Computed properties of FeCoPt (C2/m)

The starting structure is that of Co (Fm-3m), with 1/3 of the Co replaced by Pt and 1/3 of the Co replaced by Fe in one ordered arrangement.

How was it computed?
Structure relaxed by PBEsol in the program GPAW. Also run on that structure: rSCAN (VASP). Relaxed separately: the machine-learned potential MACE-MPA-0.

Computing times, on virtual CPUs of a shared Intel Xeon server
Method | k-points | One run
PBEsol (GPAW) | 14×14×6 | 17 min on 8 CPUs
rSCAN (VASP) | 14×14×6 | not given
MACE-MPA-0 | n/a | under 1 s on 1 CPU
One run is the wall time to compute the 6-atom cell from scratch, at fixed geometry with those k-points, plus any analysis of its bands, orbitals and charges, which differs between methods.

The spins were started parallel, and another order may lie lower. The k-mesh alone can make changes of about 3% in the density of states, so its trend here is hardly resolved.

What does the calculation predict?
Property | PBEsol | MACE-MPA-0 | rSCAN
Formation energy (eV/atom) | −0.036 | −0.077 | n/a
Spin moment per atom (μB) | 1.58 | n/a | 1.70
Volume per atom (Å³) | 12.58 | 13.24 | n/a
Bulk modulus (GPa) | n/a | 201 | n/a

It has no band gap in PBEsol, and the states at the Fermi level are mainly Co d and Fe d. The force field EAM has no result, as it relaxes the parent to another structure.

What is known of its stability?
At 0 K, MACE-MPA-0 finds no imaginary vibration in a supercell of 48 atoms.

Where are the atoms?
The crystal is monoclinic (C2/m). Its primitive cell in JSON:
{"lattice_angstrom": [[-1.3207, -1.7866, 3.9091], [1.3207, -1.7866, 3.9091], [0.0, 7.3149, -0.0051]], "species": ["Fe", "Fe", "Co", "Co", "Pt", "Pt"], "fractional": [[0.666, 0.666, 0.3396], [0.334, 0.334, 0.6604], [0.0, 0.0, 0.5], [0.0, 0.0, 0.0], [0.6626, 0.6626, 0.8229], [0.3374, 0.3374, 0.1771]]}